Relaxed structures: InAlPSb

The amount of Ge in InAlPSb was varied, by putting it in place of one Sb atom in cells of 28 and 16 atoms. In each cell the atoms and the lattice relaxed.

Ge substituting for Sb in InAlPSb (R3m), 14.3% Ge, relaxed in PBEsol (VASP):
{"group": "R3", "cell": {"a": 11.012, "c": 21.151}, "sites": [["Al", "3a", 0, 0, 0.7125], ["Al", "9b", 0.048, 0.8091, 0.3731], ["Al", "9b", 0.1427, 0.4295, 0.7072], ["Ge", "3a", 0, 0, 0.8293], ["In", "3a", 0, 0, 0.2246], ["In", "9b", 0.0417, 0.8241, 0.8894], ["In", "9b", 0.1426, 0.4273, 0.2242], ["P", "3a", 0, 0, 0.3444], ["P", "9b", 0.0467, 0.8096, 0.0098], ["P", "9b", 0.1429, 0.4292, 0.3444], ["Sb", "9b", 0.0484, 0.8069, 0.4989], ["Sb", "9b", 0.1454, 0.4246, 0.8328]]}

Ge substituting for Sb in InAlPSb (R3m), 25% Ge, relaxed in PBEsol (VASP):
{"group": "R3m", "cell": {"a": 8.258, "c": 21.172}, "sites": [["Al", "3a", 0, 0, 0.9963], ["Al", "9b", 0.0005, 0.5002, 0.9931], ["Ge", "3a", 0, 0, 0.1138], ["In", "3a", 0, 0, 0.5076], ["In", "9b", 0.1799, 0.3599, 0.8433], ["P", "3a", 0, 0, 0.628], ["P", "9b", 0.1669, 0.3338, 0.9632], ["Sb", "9b", 0.1718, 0.3436, 0.4518]]}
